Relaxed structures: KNaOsCl6

In KNaOsCl6, one Na atom in 6 was replaced by Zn, Ag or Pb. All runs used one cell of 54 atoms, in which the atoms and the lattice relaxed.

KNaOsCl6 (P312), spin-polarized, relaxed in r2SCAN:
{"group": "P312", "cell": {"a": 6.762, "c": 6.569}, "sites": [["Cl", "6l", 0.3875, 0.0474, 0.7062], ["K", "1a", 0, 0, 0], ["Na", "1d", "1/3", "2/3", 0.5], ["Os", "1f", "2/3", "1/3", 0.5]]}

KNaOsCl6 (P312), spin-polarized, relaxed in PBEsol:
{"group": "P312", "cell": {"a": 6.757, "c": 6.483}, "sites": [["Cl", "6l", 0.3903, 0.0493, 0.7079], ["K", "1a", 0, 0, 0], ["Na", "1d", "1/3", "2/3", 0.5], ["Os", "1f", "2/3", "1/3", 0.5]]}

Zn substituting for Na in KNaOsCl6 (P312), 1 in 6, spin-polarized, relaxed in r2SCAN:
{"group": "R32", "cell": {"a": 11.559, "c": 39.863}, "sites": [["Cl", "18f", 0.078, 0.2396, 0.2977], ["Cl", "18f", 0.0803, 0.2041, 0.9657], ["Cl", "18f", 0.0846, 0.5303, 0.3025], ["Cl", "18f", 0.0864, 0.2263, 0.8011], ["Cl", "18f", 0.0894, 0.241, 0.1289], ["Cl", "18f", 0.0942, 0.5279, 0.1338], ["K", "18f", 0.0041, 0.6801, 0.7494], ["Na", "3b", 0, 0, 0.5], ["Na", "6c", 0, 0, 0.1598], ["Na", "6c", 0, 0, 0.3309], ["Os", "9d", 0, 0.3157, 0], ["Os", "9e", 0, 0.3325, 0.5], ["Zn", "3a", 0, 0, 0]]}

Zn substituting for Na in KNaOsCl6 (P312), 1 in 6, spin-polarized, relaxed in PBEsol:
{"group": "R32", "cell": {"a": 11.53, "c": 39.437}, "sites": [["Cl", "18f", 0.0758, 0.2404, 0.2978], ["Cl", "18f", 0.0792, 0.2039, 0.9656], ["Cl", "18f", 0.0835, 0.5305, 0.3025], ["Cl", "18f", 0.0871, 0.231, 0.7999], ["Cl", "18f", 0.092, 0.2404, 0.1308], ["Cl", "18f", 0.0959, 0.2363, 0.4663], ["K", "18f", 0.0013, 0.6777, 0.7496], ["Na", "3b", 0, 0, 0.5], ["Na", "6c", 0, 0, 0.1634], ["Na", "6c", 0, 0, 0.3316], ["Os", "9d", 0, 0.3148, 0], ["Os", "9e", 0, 0.3311, 0.5], ["Zn", "3a", 0, 0, 0]]}

Ag substituting for Na in KNaOsCl6 (P312), 1 in 6, spin-polarized, relaxed in r2SCAN:
{"group": "R32", "cell": {"a": 11.722, "c": 39.403}, "sites": [["Ag", "3a", 0, 0, 0], ["Cl", "18f", 0.0881, 0.2346, 0.1319], ["Cl", "18f", 0.0886, 0.2334, 0.9657], ["Cl", "18f", 0.0891, 0.2345, 0.6327], ["Cl", "18f", 0.091, 0.2357, 0.7988], ["Cl", "18f", 0.0914, 0.2362, 0.4657], ["Cl", "18f", 0.0919, 0.237, 0.2983], ["K", "18f", 0.0002, 0.6654, 0.5835], ["Na", "3b", 0, 0, 0.5], ["Na", "6c", 0, 0, 0.1676], ["Na", "6c", 0, 0, 0.331], ["Os", "9d", 0, 0.333, 0], ["Os", "9e", 0, 0.3336, 0.5]]}

Ag substituting for Na in KNaOsCl6 (P312), 1 in 6, spin-polarized, relaxed in PBEsol:
{"group": "R32", "cell": {"a": 11.669, "c": 38.994}, "sites": [["Ag", "3a", 0, 0, 0], ["Cl", "18f", 0.0869, 0.2285, 0.966], ["Cl", "18f", 0.087, 0.2362, 0.2988], ["Cl", "18f", 0.089, 0.2354, 0.7989], ["Cl", "18f", 0.0904, 0.2369, 0.1319], ["Cl", "18f", 0.0905, 0.2358, 0.4655], ["Cl", "18f", 0.0938, 0.2394, 0.6324], ["K", "18f", 0.0007, 0.6693, 0.7498], ["Na", "3b", 0, 0, 0.5], ["Na", "6c", 0, 0, 0.1662], ["Na", "6c", 0, 0, 0.3336], ["Os", "9d", 0, 0.3292, 0], ["Os", "9e", 0, 0.3327, 0.5]]}

Pb substituting for Na in KNaOsCl6 (P312), 1 in 6, spin-polarized, relaxed in r2SCAN:
{"group": "R32", "cell": {"a": 11.784, "c": 39.323}, "sites": [["Cl", "18f", 0.0822, 0.2326, 0.9644], ["Cl", "18f", 0.0831, 0.2311, 0.131], ["Cl", "18f", 0.0887, 0.5152, 0.1318], ["Cl", "18f", 0.0897, 0.5182, 0.9639], ["Cl", "18f", 0.0911, 0.2308, 0.6349], ["Cl", "18f", 0.0965, 0.2341, 0.7994], ["K", "18f", 0.0021, 0.6771, 0.0828], ["Na", "3a", 0, 0, 0], ["Na", "6c", 0, 0, 0.1654], ["Na", "6c", 0, 0, 0.3275], ["Os", "9d", 0, 0.3345, 0], ["Os", "9e", 0, 0.342, 0.5], ["Pb", "3b", 0, 0, 0.5]]}

Pb substituting for Na in KNaOsCl6 (P312), 1 in 6, spin-polarized, relaxed in PBEsol:
{"group": "R32", "cell": {"a": 11.753, "c": 38.81}, "sites": [["Cl", "18f", 0.0846, 0.2347, 0.9647], ["Cl", "18f", 0.0862, 0.2324, 0.1325], ["Cl", "18f", 0.0885, 0.242, 0.4644], ["Cl", "18f", 0.0896, 0.2328, 0.6334], ["Cl", "18f", 0.0923, 0.24, 0.2979], ["Cl", "18f", 0.095, 0.5259, 0.4652], ["K", "18f", 0.0022, 0.6747, 0.0821], ["Na", "3a", 0, 0, 0], ["Na", "6c", 0, 0, 0.1685], ["Na", "6c", 0, 0, 0.3307], ["Os", "9d", 0, 0.3349, 0], ["Os", "9e", 0, 0.3403, 0.5], ["Pb", "3b", 0, 0, 0.5]]}
